Relaxed structures: Ge3N4

In Ge3N4, one Ge atom in 12 (6-fold site) was replaced by Be, Na or Re. All runs used one cell of 28 atoms, in which the atoms and the lattice relaxed.

Be substituting for Ge (6-fold site) in Ge3N4 (Fd-3m), 1 in 12, relaxed in r2SCAN:
28
Lattice="0.012 -4.0702 -4.0702 0 -4.177 4.177 -8.1254 0.0121 0.0121" pbc="T T T"
Ge -4.11 -4.048 -4.011
N -0.748 -3.165 -3.086
N -2.979 -5.17 -2.957
N -5.332 -3.019 -2.94
Ge -1.97 -2.093 -2.057
N -1.017 -5.187 -1.054
Ge -3.04 -5.114 -0.99
Ge -5.102 -3.033 -0.977
N -7.147 -7.224 -0.878
Ge -1.02 -7.18 -0.875
N -3.003 -7.114 -0.946
N -5.064 -5.051 -0.918
N -3.102 -3.148 -0.935
N -7.085 -2.701 -0.424
Ge -0.069 -4.119 0.151
N -7.133 -1.598 0.678
Be -7.103 -6.852 0.759
N -3.077 -5.159 1.01
N -4.927 -3.243 1.02
Ge -0.99 -1.057 0.998
N -7.059 -5.215 1.132
Ge -5.06 -5.23 1.075
Ge -3.046 -3.144 1.11
N -1.165 -3.055 1.209
Ge -6.024 -2.186 2.085
Ge -7.109 -5.027 3.005
N -5.139 -5.238 3.066
N -0.953 -5.101 3.203

Be substituting for Ge (6-fold site) in Ge3N4 (Fd-3m), 1 in 12, relaxed in PBEsol:
28
Lattice="0.0107 -4.0783 -4.0783 0 -4.1883 4.1883 -8.1276 0.0109 0.0109" pbc="T T T"
Ge -4.116 -4.054 -4.018
N -0.736 -3.174 -3.088
N -2.981 -5.181 -2.966
N -5.348 -3.03 -2.944
Ge -1.968 -2.1 -2.064
N -1.019 -5.198 -1.059
Ge -3.042 -5.123 -0.995
Ge -5.109 -3.037 -0.977
N -7.149 -7.236 -0.873
Ge -1.023 -7.193 -0.871
N -3.009 -7.13 -0.945
N -5.065 -5.059 -0.92
N -3.103 -3.152 -0.937
N -7.089 -2.696 -0.408
Ge -0.071 -4.131 0.151
N -7.133 -1.621 0.667
Be -7.106 -6.879 0.772
N -3.075 -5.173 1.012
N -4.931 -3.256 1.022
Ge -0.985 -1.062 0.998
N -7.062 -5.234 1.129
Ge -5.061 -5.247 1.075
Ge -3.047 -3.153 1.113
N -1.163 -3.062 1.217
Ge -6.024 -2.19 2.092
Ge -7.111 -5.032 3.004
N -5.143 -5.251 3.072
N -0.952 -5.111 3.211

Na substituting for Ge (6-fold site) in Ge3N4 (Fd-3m), 1 in 12, spin-polarized, relaxed in r2SCAN:
{"group": "P2/m", "cell": {"a": 5.792, "b": 5.901, "c": 8.297, "beta": 90.95}, "sites": [["Ge", "1b", 0, 0.5, 0], ["Ge", "1c", 0, 0, 0.5], ["Ge", "1e", 0.5, 0.5, 0], ["Ge", "2m", 0.2499, 0, 0.8804], ["Ge", "2n", 0.2364, 0.5, 0.6284], ["Ge", "4o", 0.2534, 0.2497, 0.2509], ["N", "2m", 0.0179, 0, 0.2571], ["N", "2m", 0.4773, 0, 0.2352], ["N", "2n", 0.0197, 0.5, 0.2348], ["N", "2n", 0.4873, 0.5, 0.2441], ["N", "4o", 0.2187, 0.2524, 0.4897], ["N", "4o", 0.2494, 0.2685, 0.0084], ["Na", "1g", 0.5, 0, 0.5]]}

Na substituting for Ge (6-fold site) in Ge3N4 (Fd-3m), 1 in 12, spin-polarized, relaxed in PBEsol (doubtful):
{"group": "P2/m", "cell": {"a": 5.798, "b": 5.914, "c": 8.312, "beta": 91.01}, "sites": [["Ge", "1b", 0, 0.5, 0], ["Ge", "1c", 0, 0, 0.5], ["Ge", "1e", 0.5, 0.5, 0], ["Ge", "2m", 0.252, 0, 0.8798], ["Ge", "2n", 0.2352, 0.5, 0.628], ["Ge", "4o", 0.2542, 0.2488, 0.2508], ["N", "2m", 0.0173, 0, 0.2573], ["N", "2m", 0.4763, 0, 0.2351], ["N", "2n", 0.0204, 0.5, 0.2346], ["N", "2n", 0.4876, 0.5, 0.244], ["N", "4o", 0.2175, 0.2529, 0.4891], ["N", "4o", 0.2491, 0.2689, 0.0078], ["Na", "1g", 0.5, 0, 0.5]]}

Re substituting for Ge (6-fold site) in Ge3N4 (Fd-3m), 1 in 12, spin-polarized, relaxed in r2SCAN:
{"group": "P2/m", "cell": {"a": 5.854, "b": 5.847, "c": 8.263, "beta": 90.12}, "sites": [["Ge", "1a", 0, 0, 0], ["Ge", "1f", 0, 0.5, 0.5], ["Ge", "1h", 0.5, 0.5, 0.5], ["Ge", "2m", 0.2497, 0, 0.6225], ["Ge", "2n", 0.2471, 0.5, 0.8739], ["Ge", "4o", 0.2475, 0.2514, 0.2523], ["N", "2m", 0.0157, 0, 0.2423], ["N", "2m", 0.4813, 0, 0.2497], ["N", "2n", 0.0155, 0.5, 0.2609], ["N", "2n", 0.4838, 0.5, 0.2584], ["N", "4o", 0.2427, 0.2397, 0.0094], ["N", "4o", 0.2489, 0.2675, 0.4923], ["Re", "1d", 0.5, 0, 0]]}

Re substituting for Ge (6-fold site) in Ge3N4 (Fd-3m), 1 in 12, spin-polarized, relaxed in PBEsol:
{"group": "P2/m", "cell": {"a": 5.846, "b": 5.858, "c": 8.292, "beta": 90.03}, "sites": [["Ge", "1b", 0, 0.5, 0], ["Ge", "1e", 0.5, 0.5, 0], ["Ge", "1g", 0.5, 0, 0.5], ["Ge", "2m", 0.2507, 0, 0.8772], ["Ge", "2n", 0.2523, 0.5, 0.6267], ["Ge", "4o", 0.2516, 0.251, 0.2477], ["N", "2m", 0.0171, 0, 0.2525], ["N", "2m", 0.4834, 0, 0.258], ["N", "2n", 0.0164, 0.5, 0.241], ["N", "2n", 0.4841, 0.5, 0.2392], ["N", "4o", 0.2511, 0.2672, 0.0077], ["N", "4o", 0.2531, 0.2385, 0.4912], ["Re", "1c", 0, 0, 0.5]]}
